Relaxed structures: Si7C4Ge3

Biaxial strain was applied to Si7C4Ge3 in the (0001) plane. Positive strain is tensile. Indices refer to the conventional cell of the ordered crystal (R3m). The atoms and the rest of the lattice relaxed, so that the only stress is the imposed one.

Si7C4Ge3 (R3m), -0.75% biaxial strain in the (0001) plane, relaxed in PBE (VASP):
{"group": "R3m", "cell": {"a": 3.281, "c": 63.172}, "sites": [["C", "3a", 0, 0, 0.0044], ["C", "3a", 0, 0, 0.1412], ["C", "3a", 0, 0, 0.5729], ["C", "3a", 0, 0, 0.7105], ["Ge", "3a", 0, 0, 0.2907], ["Ge", "3a", 0, 0, 0.428], ["Ge", "3a", 0, 0, 0.8595], ["Si", "3a", 0, 0, 0.0348], ["Si", "3a", 0, 0, 0.1716], ["Si", "3a", 0, 0, 0.329], ["Si", "3a", 0, 0, 0.4662], ["Si", "3a", 0, 0, 0.6031], ["Si", "3a", 0, 0, 0.7405], ["Si", "3a", 0, 0, 0.8977]]}

Si7C4Ge3 (R3m), -1.5% biaxial strain in the (0001) plane, relaxed in PBE (VASP):
{"group": "R3m", "cell": {"a": 3.256, "c": 63.52}, "sites": [["C", "3a", 0, 0, 0.0045], ["C", "3a", 0, 0, 0.1412], ["C", "3a", 0, 0, 0.5728], ["C", "3a", 0, 0, 0.7104], ["Ge", "3a", 0, 0, 0.2909], ["Ge", "3a", 0, 0, 0.4282], ["Ge", "3a", 0, 0, 0.8596], ["Si", "3a", 0, 0, 0.0347], ["Si", "3a", 0, 0, 0.1714], ["Si", "3a", 0, 0, 0.3291], ["Si", "3a", 0, 0, 0.4662], ["Si", "3a", 0, 0, 0.6029], ["Si", "3a", 0, 0, 0.7403], ["Si", "3a", 0, 0, 0.8977]]}

Si7C4Ge3 (R3m), -2.25% biaxial strain in the (0001) plane, relaxed in PBE (VASP):
{"group": "R3m", "cell": {"a": 3.231, "c": 63.807}, "sites": [["C", "3a", 0, 0, 0.2896], ["C", "3a", 0, 0, 0.4272], ["C", "3a", 0, 0, 0.8587], ["C", "3a", 0, 0, 0.9954], ["Ge", "3a", 0, 0, 0.1403], ["Ge", "3a", 0, 0, 0.5717], ["Ge", "3a", 0, 0, 0.7089], ["Si", "3a", 0, 0, 0.1023], ["Si", "3a", 0, 0, 0.2599], ["Si", "3a", 0, 0, 0.3973], ["Si", "3a", 0, 0, 0.5338], ["Si", "3a", 0, 0, 0.6709], ["Si", "3a", 0, 0, 0.8287], ["Si", "3a", 0, 0, 0.9653]]}

Si7C4Ge3 (R3m), -2.25% biaxial strain in the (0001) plane, other dimensions held, relaxed in PBE (VASP):
{"group": "R3m", "cell": {"a": 3.231, "c": 62.921}, "sites": [["C", "3a", 0, 0, 0.2896], ["C", "3a", 0, 0, 0.4273], ["C", "3a", 0, 0, 0.8588], ["C", "3a", 0, 0, 0.9956], ["Ge", "3a", 0, 0, 0.1403], ["Ge", "3a", 0, 0, 0.5717], ["Ge", "3a", 0, 0, 0.7089], ["Si", "3a", 0, 0, 0.1024], ["Si", "3a", 0, 0, 0.2597], ["Si", "3a", 0, 0, 0.3972], ["Si", "3a", 0, 0, 0.5337], ["Si", "3a", 0, 0, 0.6709], ["Si", "3a", 0, 0, 0.8286], ["Si", "3a", 0, 0, 0.9653]]}
